Relaxed structures: Cd2SSe

The S and Se atoms of Cd2SSe were arranged in different patterns on the sites that they share. All patterns used one cell of 16 atoms with 8 of these sites, and the atoms and the lattice relaxed.

Cd2SSe (Fddd), relaxed in HSE06 (VASP):
{"group": "Fddd", "origin": 2, "cell": {"a": 7.89, "b": 7.893, "c": 11.136}, "sites": [["Cd", "16g", 0.125, 0.125, 0.3823], ["S", "8b", 0.125, 0.125, 0.625], ["Se", "8a", 0.125, 0.125, 0.125]]}

Cd2SSe (Fddd), relaxed in PBEsol (VASP) (doubtful: it relaxed to a cell whose proportions differ from the given one's by over 8%):
{"group": "Fddd", "origin": 2, "cell": {"a": 7.815, "b": 7.817, "c": 11.035}, "sites": [["Cd", "16g", 0.125, 0.125, 0.3823], ["S", "8b", 0.125, 0.125, 0.625], ["Se", "8a", 0.125, 0.125, 0.125]]}

Cd2SSe (started in Fddd), relaxed in r2SCAN (VASP):
{"group": "I4_1/amd", "origin": 2, "cell": {"a": 5.582, "c": 11.143}, "sites": [["Cd", "8e", 0, 0.25, 0.1178], ["S", "4a", 0, 0.25, 0.875], ["Se", "4b", 0, 0.25, 0.375]]}

Cd2SSe (Cccm), relaxed in HSE06 (VASP):
{"group": "Cccm", "cell": {"a": 7.885, "b": 11.139, "c": 7.89}, "sites": [["Cd", "8h", 0, 0.253, 0.25], ["Cd", "8l", 0.2442, 0.4927, 0.5], ["S", "4b", 0, 0.5, 0.25], ["S", "4f", 0.25, 0.25, 0.5], ["Se", "4a", 0, 0, 0.25], ["Se", "4e", 0.25, 0.25, 0]]}

Cd2SSe (Cccm), relaxed in PBEsol (VASP) (doubtful: it relaxed to a cell whose proportions differ from the given one's by over 8%):
{"group": "Cccm", "cell": {"a": 7.815, "b": 11.043, "c": 7.807}, "sites": [["Cd", "8h", 0, 0.2532, 0.25], ["Cd", "8l", 0.2435, 0.4927, 0.5], ["S", "4b", 0, 0.5, 0.25], ["S", "4f", 0.25, 0.25, 0.5], ["Se", "4a", 0, 0, 0.25], ["Se", "4e", 0.25, 0.25, 0]]}

Cd2SSe (Cccm), relaxed in r2SCAN (VASP):
{"group": "Cccm", "cell": {"a": 7.89, "b": 11.147, "c": 7.89}, "sites": [["Cd", "8h", 0, 0.253, 0.25], ["Cd", "8l", 0.244, 0.4928, 0.5], ["S", "4b", 0, 0.5, 0.25], ["S", "4f", 0.25, 0.25, 0.5], ["Se", "4a", 0, 0, 0.25], ["Se", "4e", 0.25, 0.25, 0]]}

Cd2SSe (C2/m), relaxed in HSE06 (VASP):
{"group": "C2/m", "cell": {"a": 6.827, "b": 3.944, "c": 6.822, "beta": 109.47}, "sites": [["Cd", "4i", 0.247, 0, 0.7412], ["S", "2d", 0, 0.5, 0.5], ["Se", "2a", 0, 0, 0]]}

Cd2SSe (C2/m), relaxed in PBEsol (VASP) (doubtful: it relaxed to a cell whose proportions differ from the given one's by over 8%):
{"group": "C2/m", "cell": {"a": 6.762, "b": 3.898, "c": 6.773, "beta": 109.47}, "sites": [["Cd", "4i", 0.2467, 0.5, 0.7401], ["S", "2c", 0, 0, 0.5], ["Se", "2b", 0, 0.5, 0]]}

Cd2SSe (started in C2/m), relaxed in r2SCAN (VASP):
{"group": "R-3m", "cell": {"a": 3.943, "c": 19.317}, "sites": [["Cd", "6c", 0, 0, 0.253], ["S", "3a", 0, 0, 0], ["Se", "3b", 0, 0, 0.5]]}

Cd2SSe (Pmmn), relaxed in HSE06 (VASP):
{"group": "Pmmn", "origin": 2, "cell": {"a": 3.936, "b": 5.58, "c": 7.889}, "sites": [["Cd", "2b", 0.25, 0.75, 0.1357], ["Cd", "2b", 0.25, 0.75, 0.6166], ["S", "2a", 0.25, 0.25, 0.621], ["Se", "2a", 0.25, 0.25, 0.1272]]}
